Computed properties of NbZr2TiN4 (P4/mmm)

This crystal was built from HfZr2TiN4 (P4/mmm; itself made from HfN by substitution) by replacing Hf by Nb.

Our DFT code relaxed the cell in PBEsol, with our DFT code's soft PAW datasets, plane waves to 420 eV, Gaussian smearing of 0.1 eV. A copy was also relaxed with the machine-learned potential PET-OMat-S and r2SCAN (our DFT code).

Computing times, on virtual CPUs of a shared Intel Xeon (Granite Rapids) server
Method | k-points | One run
PBEsol (our DFT code) | 9×9×9 | 33 s on 1 CPU
r2SCAN (our DFT code) | 9×9×9 | 48 s on 1 CPU
PET-OMat-S | n/a | under 1 s on 1 CPU
One run is the wall time to compute the 8-atom cell from scratch, at fixed geometry with those k-points, plus any analysis of its bands, orbitals and charges, which differs between methods.

The density of states is a broadened average over interpolated bands, and can be 20% or more from the value at the Fermi level itself.

The crystal is tetragonal (P4/mmm). Its primitive cell in fractional coordinates:
a, b, c = 4.436, 4.436, 4.436 Å; α, β, γ = 90°, 90°, 90°
N 0.5 0 0.5
N 0.5 0.5 0
N 0 0.5 0.5
N 0 0 0
Ti 0 0 0.5
Zr 0 0.5 0
Zr 0.5 0 0
Nb 0.5 0.5 0.5

Property | PBEsol | PET-OMat-S | r2SCAN
Formation energy (eV/atom) | −1.696 | −1.547 | −1.694
Volume per atom (Å³) | 10.91 | 11.30 | 11.15
Bulk modulus (GPa) | 289 | 256 | 282
Density of states at E_F (states/eV per atom) | 0.40 | n/a | 0.41
Shear modulus (GPa) | 167 | 127 | 163
Debye temperature from elasticity (K) | 718 | 631 | 713
Highest phonon at Γ (cm⁻¹) | 559 | 508 | 548

It has no band gap in PBEsol, and the states at the Fermi level are mainly Ti d, Nb d and Zr d.

At 0 K, PBEsol in the program Quantum ESPRESSO finds no imaginary vibration at the zone centre, though PET-OMat-S finds it unstable, with imaginary vibration in a supercell of 64 atoms (down to 51i cm⁻¹).